Cs2SnCl4Br2 (C2/m)

This crystal was built from Cs2HfCl4Br2 (C2/m) by replacing Hf by Sn.

The geometry is from r2SCAN (our DFT code, 500 eV cutoff) under symmetry constraints. Single-point runs followed with the hybrid HSE06 (VASP). Values from PBEsol (our DFT code) follow a separate relaxation.

Computing times, on virtual CPUs of a shared AMD EPYC server
Method | k-points | One run
r2SCAN (our DFT code) | 4×4×4 | 56 s on 1 CPU
PBEsol (our DFT code) | 4×4×4 | 30 s on 1 CPU
r2SCAN+D3(BJ) (our DFT code) | 4×4×4 | 35 s on 1 CPU
DD-RSH-CAM+SOC (our DFT code) | 2×2×2 | 3.4 min on 2 CPUs
HSE06 (VASP) | 2×2×2 | not given
One run is the wall time to compute the 9-atom cell from scratch, at fixed geometry with those k-points, plus any analysis of its bands, orbitals and charges, which differs between methods. One run of DD-RSH-CAM+SOC (our DFT code) leaves out the run for its permittivity.

A machine-learned potential finds that this structure, once disturbed, distorts and gains at least 36 meV per atom. The formation energy's elemental references include the Br2 molecule.

Method | Band gap (eV) | Formation energy (eV/atom) | Volume per atom (Å³) | Mean static permittivity
r2SCAN | 2.58 | −1.694 | 33.49 | 6.3
HSE06 | 3.36 | n/a | n/a | n/a
PBEsol | 2.04 | −1.514 | 32.58 | 7.0

In r2SCAN the gap is nearly direct; the valence edge is mainly Br p and Cl p; the conduction edge is mainly Sn s and Cl p. The hybrid DD-RSH-CAM+SOC in our DFT code disagrees on the band gap, giving 5.05 eV. Local-orbital LDA in the program SIESTA disagrees on the volume per atom, giving 29.38 Å³. The hybrid HSE06 in our DFT code has no result, as its relaxation didn't settle in 14 steps.

At 0 K, r2SCAN finds no imaginary vibration at the zone centre, though PBEsol finds almost no stiffness against one strain.

The crystal is monoclinic (C2/m). Its primitive cell in POSCAR format:
Cs2SnCl4Br2
1.0
-3.7231 -0.0556 -6.4301
3.7231 -0.0556 -6.4301
0 -6.2951 -0.0012
Cl Br Cs Sn
4 2 2 1
Direct
0.8429 0.3165 0.7789
0.1571 0.6835 0.2211
0.6835 0.1571 0.2211
0.3165 0.8429 0.7789
0.1666 0.1666 0.2347
0.8334 0.8334 0.7653
0.3376 0.3376 0.7463
0.6624 0.6624 0.2537
0 0 0